Relaxed structures: Sr2HfCoO6

In Sr2HfCoO6, one O atom in 18 was replaced by C or N. All runs used one cell of 30 atoms, in which the atoms and the lattice relaxed.

Sr2HfCoO6 (I4/mmm), spin-polarized, relaxed in PBEsol:
{"group": "I4/mmm", "cell": {"a": 5.512, "c": 7.793}, "sites": [["Co", "2a", 0, 0, 0], ["Hf", "2b", 0, 0, 0.5], ["O", "4e", 0, 0, 0.2385], ["O", "8h", 0.2385, 0.2385, 0], ["Sr", "4d", 0, 0.5, 0.25]]}

C substituting for O in Sr2HfCoO6 (I4/mmm), 1 in 18, spin-polarized, relaxed in PBEsol:
{"group": "Fmm2", "cell": {"a": 7.831, "b": 23.539, "c": 7.843}, "sites": [["C", "4a", 0, 0, 0.1228], ["Co", "4a", 0, 0, 0.3264], ["Co", "8c", 0, 0.1667, 0.8338], ["Hf", "4a", 0, 0, 0.822], ["Hf", "8c", 0, 0.1685, 0.3286], ["O", "4a", 0, 0, 0.5751], ["O", "8c", 0, 0.0809, 0.3328], ["O", "8c", 0, 0.0864, 0.843], ["O", "8c", 0, 0.1654, 0.592], ["O", "8c", 0, 0.168, 0.071], ["O", "8c", 0, 0.2458, 0.8304], ["O", "8d", 0.242, 0, 0.346], ["O", "16e", 0.2392, 0.1668, 0.8325], ["Sr", "8b", 0.25, 0.25, 0.0804], ["Sr", "16e", 0.2406, 0.0895, 0.5769]]}

C substituting for O in Sr2HfCoO6 (I4/mmm), 1 in 18, spin-polarized, relaxed in r2SCAN:
{"group": "Fmm2", "cell": {"a": 7.863, "b": 23.791, "c": 7.858}, "sites": [["C", "4a", 0, 0, 0.8713], ["Co", "4a", 0, 0, 0.6709], ["Co", "8c", 0, 0.1666, 0.1663], ["Hf", "4a", 0, 0, 0.1787], ["Hf", "8c", 0, 0.169, 0.672], ["O", "4a", 0, 0, 0.4239], ["O", "8c", 0, 0.0808, 0.6709], ["O", "8c", 0, 0.0855, 0.1548], ["O", "8c", 0, 0.1648, 0.4084], ["O", "8c", 0, 0.1681, 0.9297], ["O", "8c", 0, 0.2464, 0.1701], ["O", "8d", 0.2421, 0, 0.6518], ["O", "16e", 0.2395, 0.1666, 0.1682], ["Sr", "8b", 0.25, 0.25, 0.42], ["Sr", "16e", 0.2406, 0.0899, 0.4234]]}

N substituting for O in Sr2HfCoO6 (I4/mmm), 1 in 18, spin-polarized, relaxed in PBEsol:
{"group": "Fmm2", "cell": {"a": 7.809, "b": 23.439, "c": 7.814}, "sites": [["Co", "4a", 0, 0, 0.325], ["Co", "8c", 0, 0.1671, 0.8338], ["Hf", "4a", 0, 0, 0.8267], ["Hf", "8c", 0, 0.167, 0.3317], ["N", "4a", 0, 0, 0.1079], ["O", "4a", 0, 0, 0.5729], ["O", "8c", 0, 0.0804, 0.3348], ["O", "8c", 0, 0.0871, 0.8374], ["O", "8c", 0, 0.1663, 0.5941], ["O", "8c", 0, 0.1675, 0.0718], ["O", "8c", 0, 0.2461, 0.8324], ["O", "8d", 0.2407, 0, 0.338], ["O", "16e", 0.2384, 0.167, 0.8333], ["Sr", "8b", 0.25, 0.25, 0.0825], ["Sr", "16e", 0.2456, 0.085, 0.5804]]}

N substituting for O in Sr2HfCoO6 (I4/mmm), 1 in 18, spin-polarized, relaxed in r2SCAN:
{"group": "Fmm2", "cell": {"a": 7.829, "b": 23.52, "c": 7.889}, "sites": [["Co", "4a", 0, 0, 0.3253], ["Co", "8c", 0, 0.1668, 0.8339], ["Hf", "4a", 0, 0, 0.8238], ["Hf", "8c", 0, 0.1669, 0.3314], ["N", "4a", 0, 0, 0.1108], ["O", "4a", 0, 0, 0.5741], ["O", "8c", 0, 0.0807, 0.3344], ["O", "8c", 0, 0.0873, 0.8385], ["O", "8c", 0, 0.1659, 0.5922], ["O", "8c", 0, 0.1676, 0.0735], ["O", "8c", 0, 0.2459, 0.8327], ["O", "8d", 0.242, 0, 0.3388], ["O", "16e", 0.2373, 0.1672, 0.8329], ["Sr", "8b", 0.25, 0.25, 0.0824], ["Sr", "16e", 0.2451, 0.0854, 0.5797]]}
